Relaxed structures: Sr2Ir

Films of Sr2Ir with (110) faces were cut to different thicknesses. Each has the bulk's composition, and bare surfaces. The in-plane lattice was held at the bulk's, and all atoms relaxed.

The (110) surface of Sr2Ir (Fm-3m), 7.6 Å film, relaxed in r2SCAN:
9
Lattice="5.1004 0 0 0 7.2131 0 0 0 18.0375" pbc="T T F"
Sr 0 1.873 6.44
Sr 0 5.341 6.44
Ir 2.55 3.607 6.638
Ir 0 0 9.019
Sr 2.55 1.79 9.019
Sr 2.55 5.423 9.019
Ir 2.55 3.607 11.4
Sr 0 1.873 11.597
Sr 0 5.341 11.597

The (110) surface of Sr2Ir (Fm-3m), 7.6 Å film, relaxed in PBEsol:
9
Lattice="5.0393 0 0 0 7.1267 0 0 0 18.0375" pbc="T T F"
Sr 0 1.847 6.473
Sr 0 5.28 6.473
Ir 2.52 3.563 6.662
Ir 0 0 9.019
Sr 2.52 1.773 9.019
Sr 2.52 5.353 9.019
Ir 2.52 3.563 11.376
Sr 0 1.847 11.565
Sr 0 5.28 11.565

The (110) surface of Sr2Ir (Fm-3m), 7.6 Å film, relaxed in r2SCAN+D3(BJ)-ATM:
9
Lattice="5.074 0 0 0 7.1757 0 0 0 18.0375" pbc="T T F"
Sr 0 1.859 6.438
Sr 0 5.317 6.438
Ir 2.537 3.588 6.638
Ir 0 0 9.019
Sr 2.537 1.781 9.019
Sr 2.537 5.395 9.019
Ir 2.537 3.588 11.399
Sr 0 1.859 11.599
Sr 0 5.317 11.599

The (110) surface of Sr2Ir (Fm-3m), 10.1 Å film, relaxed in r2SCAN:
12
Lattice="5.1004 0 0 0 7.2131 0 0 0 20.5563" pbc="T T F"
Sr 0 1.872 6.396
Sr 0 5.341 6.396
Ir 2.55 3.607 6.673
Ir 0 0 8.849
Sr 2.55 1.792 9.003
Sr 2.55 5.421 9.003
Sr 0 1.814 11.554
Sr 0 5.399 11.554
Ir 2.55 3.607 11.707
Ir 0 0 13.883
Sr 2.55 1.735 14.16
Sr 2.55 5.478 14.16

The (110) surface of Sr2Ir (Fm-3m), 10.1 Å film, relaxed in PBEsol:
12
Lattice="5.0393 0 0 0 7.1267 0 0 0 20.5563" pbc="T T F"
Sr 0 1.847 6.451
Sr 0 5.28 6.451
Ir 2.52 3.563 6.718
Ir 0 0 8.862
Sr 2.52 1.774 9.029
Sr 2.52 5.352 9.029
Sr 0 1.789 11.527
Sr 0 5.338 11.527
Ir 2.52 3.563 11.694
Ir 0 0 13.839
Sr 2.52 1.716 14.105
Sr 2.52 5.41 14.105

The (110) surface of Sr2Ir (Fm-3m), 10.1 Å film, relaxed in r2SCAN+D3(BJ)-ATM:
12
Lattice="5.074 0 0 0 7.1757 0 0 0 20.5563" pbc="T T F"
Sr 0 1.859 6.403
Sr 0 5.317 6.403
Ir 2.537 3.588 6.679
Ir 0 0 8.859
Sr 2.537 1.784 9.01
Sr 2.537 5.392 9.01
Sr 0 1.804 11.546
Sr 0 5.371 11.546
Ir 2.537 3.588 11.698
Ir 0 0 13.877
Sr 2.537 1.729 14.153
Sr 2.537 5.447 14.153

The (110) surface of Sr2Ir (Fm-3m), 12.6 Å film, relaxed in r2SCAN:
15
Lattice="5.1004 0 0 0 7.2131 0 0 0 23.0751" pbc="T T F"
Sr 0 1.872 6.399
Sr 0 5.341 6.399
Ir 2.55 3.607 6.65
Ir 0 0 8.873
Sr 2.55 1.791 8.993
Sr 2.55 5.422 8.993
Sr 0 1.793 11.538
Ir 2.55 3.607 11.538
Sr 0 5.42 11.538
Sr 2.55 1.791 14.082
Sr 2.55 5.422 14.082
Ir 0 0 14.202
Ir 2.55 3.607 16.425
Sr 0 1.872 16.676
Sr 0 5.341 16.676

The (110) surface of Sr2Ir (Fm-3m), 12.6 Å film, relaxed in PBEsol:
15
Lattice="5.0393 0 0 0 7.1267 0 0 0 23.0751" pbc="T T F"
Sr 0 1.847 6.468
Sr 0 5.28 6.468
Ir 2.52 3.563 6.704
Ir 0 0 8.907
Sr 2.52 1.775 9.029
Sr 2.52 5.352 9.029
Sr 0 1.776 11.538
Ir 2.52 3.563 11.538
Sr 0 5.351 11.538
Sr 2.52 1.775 14.046
Sr 2.52 5.352 14.046
Ir 0 0 14.168
Ir 2.52 3.563 16.371
Sr 0 1.847 16.607
Sr 0 5.28 16.607

The (110) surface of Sr2Ir (Fm-3m), 12.6 Å film, relaxed in r2SCAN+D3(BJ)-ATM:
15
Lattice="5.074 0 0 0 7.1757 0 0 0 23.0751" pbc="T T F"
Sr 0 1.859 6.408
Sr 0 5.317 6.408
Ir 2.537 3.588 6.66
Ir 0 0 8.886
Sr 2.537 1.782 9.003
Sr 2.537 5.393 9.003
Sr 0 1.783 11.538
Ir 2.537 3.588 11.538
Sr 0 5.393 11.538
Sr 2.537 1.782 14.072
Sr 2.537 5.393 14.072
Ir 0 0 14.189
Ir 2.537 3.588 16.415
Sr 0 1.859 16.667
Sr 0 5.317 16.667
